Crystal record: Pd8SbTe2 (C2/m)

The starting structure is a calculated one from the Alexandria database (agm003529856).

How was it computed?
VASP relaxed the cell in r2SCAN, with PBE PAW potentials (Pd, Sb, Te), a 450 eV cutoff, Gaussian smearing of 0.1 eV. A copy was also relaxed with PBEsol (VASP) and the machine-learned potential PET-OMat-S.

Computing times, on virtual CPUs of a shared Intel Xeon server
Method | k-points | One run
r2SCAN (VASP) | 8×5×8 | not given
PBEsol (VASP) | 8×5×8 | not given
PET-OMat-S | n/a | under 1 s on 1 CPU
PBEsol+DMFT (w2dynamics) | 8×6×8 | 20 min on 16 CPUs
One run is the wall time to compute the 11-atom cell from scratch, at fixed geometry with those k-points, plus any analysis of its bands, orbitals and charges, which differs between methods. DMFT's k-points and times are for primitive cells, which can have fewer atoms, and one run covers its bands and all the iterations of its loop.

The density of states is a broadened average over interpolated bands, and can be 20% or more from the value at the Fermi level itself.

Where are the atoms?
The crystal is monoclinic (C2/m). Its primitive cell in fractional coordinates:
a, b, c = 4.17, 6.266, 7.899 Å; α, β, γ = 106.98°, 105.3°, 90°
Pd 0.0853 0.4476 0.1706
Pd 0.9147 0.5524 0.8294
Pd 0.1766 0.9282 0.3532
Pd 0.8234 0.0718 0.6468
Pd 0.3561 0.7961 0.7122
Pd 0.6439 0.2039 0.2878
Pd 0.4642 0.2521 0.9283
Pd 0.5358 0.7479 0.0717
Sb 0 0 0
Te 0.3068 0.3399 0.6136
Te 0.6932 0.6601 0.3864

What does the calculation predict?
Formation energy (eV/atom): r2SCAN gives −0.325, PBEsol gives −0.344, PET-OMat-S gives −0.336
Volume per atom (Å³): r2SCAN gives 17.25, PBEsol gives 16.62, PET-OMat-S gives 17.48
Bulk modulus (GPa): PET-OMat-S gives 119
Density of states within 0.4 eV of E_F (states/eV per atom): r2SCAN gives 0.44, PBEsol gives 0.46

It has no band gap in r2SCAN. Dynamical mean-field theory (PBEsol+DMFT in w2dynamics; U = 5.1 eV and J = 0.7 eV on Pd d; a static U of 2 eV on Sb p and 2 eV on Te p) describes the paramagnet at 600 K. Such results depend on U and J, and some true Mott insulators stay metals. The paramagnet is a Fermi liquid. It has a mass enhancement of 1.0 and no large unscreened d moment.

What is known of its stability?
At 0 K, PET-OMat-S finds no imaginary vibration in a supercell of 44 atoms.